Relaxed structures: WO3

In WO3, every O atom was replaced by S or Se. Each began in the structure of WO3, and the atoms and the lattice relaxed within its symmetry.

WS3 (P4/nmm), unstable to distortion according to a learned potential, relaxed in PBE (VASP):
{"group": "P4/nmm", "origin": 2, "cell": {"a": 6.368, "c": 6.518}, "sites": [["S", "2c", 0.25, 0.25, 0.4162], ["S", "4d", 0, 0, 0], ["W", "2c", 0.25, 0.25, 0.0899]]}

WSe3 (P4/nmm), unstable to distortion according to a learned potential, relaxed in PBE (VASP):
{"group": "P4/nmm", "origin": 2, "cell": {"a": 6.707, "c": 6.77}, "sites": [["Se", "2c", 0.25, 0.25, 0.4281], ["Se", "4d", 0, 0, 0], ["W", "2c", 0.25, 0.25, 0.0933]]}
